Relaxed structures: Al4As3Sb

In Al4As3Sb, a fraction x of the As atoms was replaced by P. Every composition used one cell of 8 atoms with 3 of these sites, and the atoms and the lattice relaxed.

Al4P3Sb (Pmm2), relaxed in PBE (VASP):
{"group": "Pmm2", "cell": {"a": 4.015, "b": 8.05, "c": 5.664}, "sites": [["Al", "1c", 0.5, 0, 0.5123], ["Al", "1d", 0.5, 0.5, 0.4566], ["Al", "2g", 0, 0.2287, 0.0142], ["P", "1a", 0, 0, 0.7497], ["P", "2h", 0.5, 0.2372, 0.2507], ["Sb", "1b", 0, 0.5, 0.7517]]}
